Relaxed structures: Ru2Br3I3

In Ru2Br3I3, one I atom in 12 (site 2 of 2) was replaced by Cl or Se. All runs used one cell of 32 atoms, in which the atoms and the lattice relaxed.

Cl substituting for I (site 2 of 2) in Ru2Br3I3 (Amm2), 1 in 12, relaxed in PBE+D3(BJ) (VASP):
{"group": "Amm2", "cell": {"a": 11.491, "b": 11.899, "c": 13.286}, "sites": [["Br", "4c", 0.1516, 0, 0.4197], ["Br", "4c", 0.1546, 0, 0.9165], ["Br", "4c", 0.3456, 0, 0.171], ["Br", "4c", 0.3464, 0, 0.67], ["Br", "4d", 0, 0.2494, 0.8451], ["Br", "4e", 0.5, 0.2498, 0.0948], ["Cl", "2a", 0, 0, 0.1372], ["I", "2a", 0, 0, 0.6646], ["I", "2b", 0.5, 0, 0.4152], ["I", "2b", 0.5, 0, 0.9152], ["I", "8f", 0.1649, 0.2463, 0.0801], ["I", "8f", 0.3339, 0.2499, 0.8293], ["Ru", "4d", 0, 0.1229, 0.9966], ["Ru", "4d", 0, 0.1259, 0.5008], ["Ru", "4e", 0.5, 0.1242, 0.7501], ["Ru", "4e", 0.5, 0.1243, 0.2503]]}

Se substituting for I (site 2 of 2) in Ru2Br3I3 (Amm2), 1 in 12, relaxed in PBE+D3(BJ) (VASP):
{"group": "Amm2", "cell": {"a": 11.482, "b": 11.957, "c": 13.228}, "sites": [["Br", "4c", 0.1536, 0, 0.4155], ["Br", "4c", 0.1571, 0, 0.9209], ["Br", "4c", 0.3458, 0, 0.1667], ["Br", "4c", 0.3462, 0, 0.6678], ["Br", "4d", 0, 0.2488, 0.3479], ["Br", "4e", 0.5, 0.25, 0.0915], ["I", "2a", 0, 0, 0.6694], ["I", "2b", 0.5, 0, 0.4127], ["I", "2b", 0.5, 0, 0.9125], ["I", "8f", 0.1625, 0.2489, 0.5811], ["I", "8f", 0.3345, 0.2497, 0.3272], ["Ru", "4d", 0, 0.1164, 0.006], ["Ru", "4d", 0, 0.1181, 0.5007], ["Ru", "4e", 0.5, 0.1243, 0.2473], ["Ru", "4e", 0.5, 0.1245, 0.7472], ["Se", "2a", 0, 0, 0.1487]]}
